Relaxed structures: La2CoAg

A uniaxial stress strained La2CoAg along [010]. Positive strain is tensile. Indices refer to the conventional cell of the ordered crystal (P21/m). The atoms and the rest of the lattice relaxed, so that the only stress is the imposed one.

La2CoAg (P21/m), relaxed in r2SCAN (VASP):
{"group": "P2_1/m", "cell": {"a": 5.875, "b": 4.54, "c": 8.118, "beta": 110.51}, "sites": [["Ag", "2e", 0.3711, 0.25, 0.534], ["Co", "2e", 0.1485, 0.75, 0.9751], ["La", "2e", 0.0275, 0.75, 0.2553], ["La", "2e", 0.4599, 0.25, 0.162]]}

La2CoAg (P21/m), relaxed in PBEsol (VASP):
{"group": "P2_1/m", "cell": {"a": 5.794, "b": 4.42, "c": 8.064, "beta": 111.04}, "sites": [["Ag", "2e", 0.3699, 0.25, 0.5343], ["Co", "2e", 0.1481, 0.75, 0.9736], ["La", "2e", 0.0252, 0.75, 0.2613], ["La", "2e", 0.4545, 0.25, 0.1616]]}

La2CoAg (P21/m), -1.5% uniaxial strain along [010], relaxed in r2SCAN (VASP):
{"group": "P2_1/m", "cell": {"a": 5.925, "b": 4.478, "c": 8.17, "beta": 110.84}, "sites": [["Ag", "2e", 0.3711, 0.25, 0.5341], ["Co", "2e", 0.148, 0.75, 0.9721], ["La", "2e", 0.0245, 0.75, 0.2557], ["La", "2e", 0.4545, 0.25, 0.1608]]}

La2CoAg (P21/m), -1.5% uniaxial strain along [010], relaxed in PBEsol (VASP):
{"group": "P2_1/m", "cell": {"a": 5.841, "b": 4.352, "c": 8.11, "beta": 110.96}, "sites": [["Ag", "2e", 0.1652, 0.25, 0.5342], ["Co", "2e", 0.1767, 0.25, 0.0291], ["La", "2e", 0.2386, 0.75, 0.2616], ["La", "2e", 0.2898, 0.75, 0.8393]]}

La2CoAg (P21/m), -0.75% uniaxial strain along [010], relaxed in r2SCAN (VASP):
{"group": "P2_1/m", "cell": {"a": 5.897, "b": 4.512, "c": 8.141, "beta": 110.63}, "sites": [["Ag", "2e", 0.3713, 0.25, 0.5341], ["Co", "2e", 0.1483, 0.75, 0.9738], ["La", "2e", 0.0262, 0.75, 0.2554], ["La", "2e", 0.4574, 0.25, 0.1614]]}

La2CoAg (P21/m), -0.75% uniaxial strain along [010], relaxed in PBEsol (VASP):
{"group": "P2_1/m", "cell": {"a": 5.818, "b": 4.385, "c": 8.09, "beta": 111.03}, "sites": [["Ag", "2e", 0.1648, 0.25, 0.5342], ["Co", "2e", 0.1755, 0.25, 0.0276], ["La", "2e", 0.2372, 0.75, 0.2613], ["La", "2e", 0.2915, 0.75, 0.8388]]}

La2CoAg (P21/m), +0.75% uniaxial strain along [010], relaxed in r2SCAN (VASP):
{"group": "P2_1/m", "cell": {"a": 5.843, "b": 4.58, "c": 8.092, "beta": 110.3}, "sites": [["Ag", "2e", 0.3712, 0.25, 0.5341], ["Co", "2e", 0.1489, 0.75, 0.9773], ["La", "2e", 0.0293, 0.75, 0.2552], ["La", "2e", 0.4629, 0.25, 0.1627]]}

La2CoAg (P21/m), +0.75% uniaxial strain along [010], relaxed in PBEsol (VASP):
{"group": "P2_1/m", "cell": {"a": 5.773, "b": 4.451, "c": 8.041, "beta": 110.99}, "sites": [["Ag", "2e", 0.3701, 0.25, 0.5343], ["Co", "2e", 0.1483, 0.75, 0.9746], ["La", "2e", 0.0262, 0.75, 0.2612], ["La", "2e", 0.4564, 0.25, 0.162]]}

La2CoAg (P21/m), +1.5% uniaxial strain along [010], relaxed in r2SCAN (VASP):
{"group": "P2_1/m", "cell": {"a": 5.815, "b": 4.614, "c": 8.073, "beta": 110.19}, "sites": [["Ag", "2e", 0.3711, 0.25, 0.5339], ["Co", "2e", 0.149, 0.75, 0.9789], ["La", "2e", 0.0306, 0.75, 0.2552], ["La", "2e", 0.4652, 0.25, 0.1633]]}

La2CoAg (P21/m), +1.5% uniaxial strain along [010], relaxed in PBEsol (VASP):
{"group": "P2_1/m", "cell": {"a": 5.75, "b": 4.484, "c": 8.019, "beta": 110.95}, "sites": [["Ag", "2e", 0.3703, 0.25, 0.5342], ["Co", "2e", 0.1485, 0.75, 0.9758], ["La", "2e", 0.0272, 0.75, 0.2612], ["La", "2e", 0.4583, 0.25, 0.1625]]}

La2CoAg (P21/m), +1.5% uniaxial strain along [010], other dimensions held, relaxed in r2SCAN (VASP):
{"group": "P2_1/m", "cell": {"a": 5.87, "b": 4.614, "c": 8.113, "beta": 110.43}, "sites": [["Ag", "2e", 0.3726, 0.25, 0.5344], ["Co", "2e", 0.1489, 0.75, 0.9784], ["La", "2e", 0.0302, 0.75, 0.254], ["La", "2e", 0.4633, 0.25, 0.1629]]}

La2CoAg (P21/m), +1.5% uniaxial strain along [010], other dimensions held, relaxed in PBEsol (VASP):
{"group": "P2_1/m", "cell": {"a": 5.796, "b": 4.484, "c": 8.066, "beta": 111.06}, "sites": [["Ag", "2e", 0.3715, 0.25, 0.5344], ["Co", "2e", 0.1485, 0.75, 0.9757], ["La", "2e", 0.0269, 0.75, 0.26], ["La", "2e", 0.457, 0.25, 0.1623]]}
